Relaxed structures: Na2Ba

One point defect at a time was put into Na2Ba: Na vacancy (site 1 of 2); N interstitial. The perfect cell has 36 atoms. Its lattice was held, and the atoms relaxed.

A neutral Na vacancy (site 1 of 2) in Na2Ba (P63/mmc), 36-atom cell, relaxed in r2SCAN:
{"group": "P-31m", "cell": {"a": 12.827, "c": 11.907}, "sites": [["Ba", "6k", 0, 0.3323, 0.5611], ["Ba", "6k", 0, 0.3342, 0.9384], ["Na", "1b", 0, 0, 0.5], ["Na", "2c", "1/3", "2/3", 0], ["Na", "2d", "1/3", "2/3", 0.5], ["Na", "6k", 0, 0.1652, 0.245], ["Na", "12l", 0.1644, 0.4967, 0.2497]]}

A neutral Na vacancy (site 1 of 2) in Na2Ba (P63/mmc), 36-atom cell, relaxed in PBEsol:
{"group": "P-31m", "cell": {"a": 12.447, "c": 11.725}, "sites": [["Ba", "6k", 0, 0.332, 0.562], ["Ba", "6k", 0, 0.3344, 0.938], ["Na", "1b", 0, 0, 0.5], ["Na", "2c", "1/3", "2/3", 0], ["Na", "2d", "1/3", "2/3", 0.5], ["Na", "6k", 0, 0.1657, 0.2435], ["Na", "12l", 0.1636, 0.496, 0.2499]]}

A neutral N interstitial in Na2Ba (P63/mmc), 36-atom cell, relaxed in r2SCAN:
37
Lattice="0 0 -11.9073 11.1082 -6.4133 0 0 -12.8266 0" pbc="T T T"
Ba 11.04 -10.66 -11.207
Ba 3.452 -10.641 -11.225
Ba 7.309 -4.28 -11.205
Na 0.227 -10.6 -9.519
Na 9.219 -7.429 -8.954
Na 5.482 -13.883 -8.925
Na 9.238 -13.888 -8.95
Na 7.387 -10.622 -8.933
Na 1.818 -7.357 -8.893
Na 5.548 -7.434 -8.916
Na 3.669 -4.194 -8.935
Na 1.827 -1.107 -8.889
Ba 7.409 -17.042 -6.741
Ba 11.07 -10.608 -6.709
Ba 3.685 -10.621 -6.595
Na 7.371 -12.771 -5.973
Na 0.019 -12.678 -5.973
Na 3.693 -6.314 -5.973
Ba 11.076 -14.888 -5.352
Ba 3.653 -14.873 -5.206
Ba 7.395 -8.486 -5.238
Na 3.728 -8.46 -3.054
Na 9.136 -5.326 -3.058
Na 7.352 -14.963 -3.022
Na 5.47 -11.713 -2.997
Na 9.224 -11.683 -3.014
Na 11.073 -8.499 -2.993
Na 1.796 -5.268 -3.03
Na 5.542 -5.274 -3.012
Na 1.715 -11.459 -2.428
Ba 0.066 -8.687 -0.722
Ba 7.365 -8.538 -0.74
Ba 3.647 -2.165 -0.742
Na 7.34 -12.825 -0.02
Na 0.017 -12.681 -0.02
N 1.194 -10.643 -0.02
Na 3.695 -6.311 -0.02

A neutral N interstitial in Na2Ba (P63/mmc), 36-atom cell, relaxed in PBEsol:
37
Lattice="0 0 -11.725 10.7794 -6.2235 0 0 -12.447 0" pbc="T T T"
Ba 3.404 -10.333 -11.048
Ba 10.715 -10.339 -11.021
Ba 7.091 -4.155 -11.02
Na 0.199 -10.275 -9.331
Na 5.319 -13.478 -8.789
Na 8.976 -13.488 -8.801
Na 7.175 -10.296 -8.795
Na 1.75 -7.162 -8.761
Na 5.392 -7.221 -8.781
Na 8.939 -7.209 -8.812
Na 3.56 -4.066 -8.803
Na 1.784 -1.06 -8.767
Ba 7.189 -16.537 -6.634
Ba 10.745 -10.292 -6.612
Ba 3.58 -10.304 -6.514
Na 7.155 -12.39 -5.882
Na 0.019 -12.303 -5.882
Na 3.582 -6.13 -5.882
Ba 10.748 -14.443 -5.25
Ba 7.176 -8.231 -5.152
Ba 3.546 -14.433 -5.13
Na 7.131 -14.524 -2.975
Na 5.293 -11.362 -2.963
Na 8.958 -11.325 -2.969
Na 10.749 -8.254 -2.952
Na 3.604 -8.233 -3.003
Na 8.872 -5.152 -2.997
Na 1.732 -5.108 -2.983
Na 5.381 -5.118 -2.961
Na 1.684 -11.132 -2.433
Ba 0.032 -8.386 -0.716
Ba 7.15 -8.281 -0.743
Ba 3.539 -2.104 -0.744
Na 10.772 -18.57 -0.02
Na 7.125 -12.44 -0.02
N 1.167 -10.313 -0.02
Na 3.576 -6.141 -0.02
